Computed properties of CdSnHg4Zn2Te8 (Cm)

CdSnHg4Zn2Te8 was built from CdHg2ZnTe4 (P3m1; itself made from CdTe by substitution) by replacing 50% of the Cd by Mg in an ordered pattern, then replacing Mg by Sn.

r2SCAN: meta-GGA DFT (VASP), gave the structure
HSE06: hybrid DFT (VASP), at the r2SCAN geometry
PBEsol: plane-wave DFT (VASP), relaxed for itself

Computing times, on virtual CPUs of a shared Intel Xeon server
Method | k-points | One run
r2SCAN (VASP) | 5×3×5 | 6.2 min on 16 CPUs
PBEsol (VASP) | 5×3×5 | 3.8 min on 8 CPUs
HSE06 (VASP) | 3×2×3 | 15 min on 16 CPUs
One run is the wall time to compute the 16-atom cell from scratch, at fixed geometry with those k-points, plus any analysis of its bands, orbitals and charges, which differs between methods.

An atom moved by 1.0 Å as the cell relaxed, so its bonds may not be those that it was built with. Spin-orbit coupling is left out of the properties listed below, though the crystal holds Hg and Te.

The crystal is monoclinic (Cm). Its primitive cell in extended XYZ format, in Å:
16
Lattice="-4.532 0 0 0 7.6961 -0.4422 2.266 -3.0059 -15.1664" pbc="T T T"
Zn -2.266 4.742 -11.718
Zn 0 0.969 -11.735
Sn 0 -1.325 -7.298
Cd -2.266 2.207 -7.815
Te 0 -1.72 -12.167
Te -2.266 2.184 -12.556
Te -2.266 4.862 -9.026
Te 0 1.089 -9.099
Te 0 4.53 -5.098
Te -2.266 0.89 -5.173
Te -2.266 3.626 -1.014
Te 0 -0.089 -1.045
Hg 0 -1.957 -14.964
Hg -2.266 2.1 -15.436
Hg -2.266 3.455 -3.785
Hg 0 -0.449 -3.899

Band gap (eV): r2SCAN gives 0.30, HSE06 gives 0.62, PBEsol gives 0.00
Formation energy (eV/atom): r2SCAN gives −0.278, PBEsol gives −0.189
Volume per atom (Å³): r2SCAN gives 33.44, PBEsol gives 32.24
Harmonic-mean electron mass (m_e): r2SCAN gives 0.088

In r2SCAN the gap is direct; the valence edge is mainly Te p; the conduction edge is mainly Hg s, Te p and Te s.

At 0 K, the machine-learned potential PET-OMat-S finds no imaginary vibration in a supercell of 64 atoms.